Relaxed structures: TiSi2NbC4

Biaxial strain was applied to TiSi2NbC4 in the (0001) plane. Positive strain is tensile. The atoms and the rest of the lattice relaxed, so that the only stress is the imposed one.

TiSi2NbC4 (P3m1), relaxed in PBEsol (VASP):
{"group": "P3m1", "cell": {"a": 3.179, "c": 10.837}, "sites": [["C", "1a", 0, 0, 0.2439], ["C", "1b", "1/3", "2/3", 0.7368], ["C", "1c", "2/3", "1/3", 0.0163], ["C", "1c", "2/3", "1/3", 0.5072], ["Nb", "1b", "1/3", "2/3", 0.9335], ["Si", "1c", "2/3", "1/3", 0.1953], ["Si", "1c", "2/3", "1/3", 0.682], ["Ti", "1a", 0, 0, 0.437]]}

TiSi2NbC4 (P3m1), -0.8% biaxial strain in the (0001) plane, relaxed in PBEsol (VASP):
{"group": "P3m1", "cell": {"a": 3.154, "c": 10.886}, "sites": [["C", "1a", 0, 0, 0.2439], ["C", "1b", "1/3", "2/3", 0.7368], ["C", "1c", "2/3", "1/3", 0.0171], ["C", "1c", "2/3", "1/3", 0.508], ["Nb", "1b", "1/3", "2/3", 0.9328], ["Si", "1c", "2/3", "1/3", 0.195], ["Si", "1c", "2/3", "1/3", 0.682], ["Ti", "1a", 0, 0, 0.4364]]}

TiSi2NbC4 (P3m1), -1.6% biaxial strain in the (0001) plane, relaxed in PBEsol (VASP):
{"group": "P3m1", "cell": {"a": 3.128, "c": 10.935}, "sites": [["C", "1a", 0, 0, 0.2439], ["C", "1b", "1/3", "2/3", 0.7368], ["C", "1c", "2/3", "1/3", 0.0178], ["C", "1c", "2/3", "1/3", 0.5087], ["Nb", "1b", "1/3", "2/3", 0.9321], ["Si", "1c", "2/3", "1/3", 0.1948], ["Si", "1c", "2/3", "1/3", 0.682], ["Ti", "1a", 0, 0, 0.4358]]}

TiSi2NbC4 (P3m1), -2.4% biaxial strain in the (0001) plane, relaxed in PBEsol (VASP):
{"group": "P3m1", "cell": {"a": 3.103, "c": 10.984}, "sites": [["C", "1a", 0, 0, 0.2441], ["C", "1b", "1/3", "2/3", 0.7368], ["C", "1c", "2/3", "1/3", 0.0186], ["C", "1c", "2/3", "1/3", 0.5095], ["Nb", "1b", "1/3", "2/3", 0.9315], ["Si", "1c", "2/3", "1/3", 0.1945], ["Si", "1c", "2/3", "1/3", 0.6819], ["Ti", "1a", 0, 0, 0.4352]]}

TiSi2NbC4 (P3m1), -2.4% biaxial strain in the (0001) plane, other dimensions held, relaxed in PBEsol (VASP):
{"group": "P3m1", "cell": {"a": 3.103, "c": 10.837}, "sites": [["C", "1a", 0, 0, 0.2441], ["C", "1b", "1/3", "2/3", 0.7365], ["C", "1c", "2/3", "1/3", 0.0186], ["C", "1c", "2/3", "1/3", 0.5087], ["Nb", "1b", "1/3", "2/3", 0.9318], ["Si", "1c", "2/3", "1/3", 0.1951], ["Si", "1c", "2/3", "1/3", 0.6818], ["Ti", "1a", 0, 0, 0.4353]]}
